Computed properties of Hf2Zr3MoN6 (P-62m)

The starting structure is that of HfN (P6_3/mmc), with 1/2 of the Hf replaced by Zr and 1/6 of the Hf replaced by Mo in one ordered arrangement.

r2SCAN: meta-GGA DFT (our DFT code), gave the structure
HSE06: hybrid DFT (our DFT code), relaxed for itself
PBEsol: plane-wave DFT (our DFT code), relaxed for itself

Computing times, on virtual CPUs of a shared AMD EPYC server
Method | k-points | One run
r2SCAN (our DFT code) | 7×7×6 | 48 s on 1 CPU
PBEsol (our DFT code) | 7×7×6 | 54 s on 1 CPU
SCAN (VASP) | 7×7×6 | not given
TM (VASP) | 7×7×6 | not given
HSE06 (our DFT code) | 7×7×6 | 2.9 min on 8 CPUs
HSEsol (our DFT code) | 7×7×6 | 2.2 min on 8 CPUs
PBEsol+DMFT (w2dynamics) | 10×10×8 | not given
One run is the wall time to compute the 12-atom cell from scratch, at fixed geometry with those k-points, plus any analysis of its bands, orbitals and charges, which differs between methods. DMFT's k-points and times are for primitive cells, which can have fewer atoms, and one run covers its bands and all the iterations of its loop.

The resistivity is only the part that phonons cause in a perfect, ordered crystal, by the Boltzmann equation with harmonic phonons and no thermal expansion. In tests, half of 74 compounds measured 1.1 to 2 times r2SCAN's value, or 1.2 to 2.1 times PBEsol's, in part from their defects. A quarter measured more, carbides often several times as much, and a few about a third less than was computed. Spin-orbit coupling is left out, and can matter with Hf: in tests with Ta, W, Re, Ir and Pt, leaving it out put the resistivity 4 to 36% low. The mean over directions is the inverse of the mean conductivity, and is near a polycrystal's value. HSE06 tends to make a metal's bands too wide and its moments too large, so a GGA is often nearer to measurement. The density of states is a broadened average over interpolated bands, and can be 20% or more from the value at the Fermi level itself.

The crystal is hexagonal, P-62m (No. 189), with a = 5.381 Å, c = 5.519 Å. Its sites are N 6i (0, 0.3339, 0.245); Zr 3g (0, 0.6752, 1/2); Mo 1a (0, 0, 0); Hf 2c (1/3, 2/3, 0).

Property | r2SCAN | HSE06 | PBEsol
Formation energy (eV/atom) | −1.633 | −1.531 | −1.629
Volume per atom (Å³) | 11.53 | 11.40 | 11.28
Resistivity from phonons at 300 K (mean over directions), in μΩ cm | 52.4 | n/a | 36.6
Bulk modulus (GPa) | n/a | n/a | 280
Density of states within 0.4 eV of E_F (states/eV per atom) | 0.35 | 0.28 | 0.37

It has no band gap in r2SCAN, and the states at the Fermi level are mainly Zr d and Mo d. It has none in HSE06 or HSEsol either. Dynamical mean-field theory (PBEsol+DMFT in w2dynamics; U = 3.7 eV and J = 0.53 eV on Mo d; a static U of 6 eV on N p) describes the paramagnet at 600 K. Such results depend on U and J, and some true Mott insulators stay metals. The paramagnet is a Fermi liquid. It has a mass enhancement of 1.0 and no large unscreened d moment.

At 0 K, r2SCAN finds no imaginary vibration in a supercell of 96 atoms.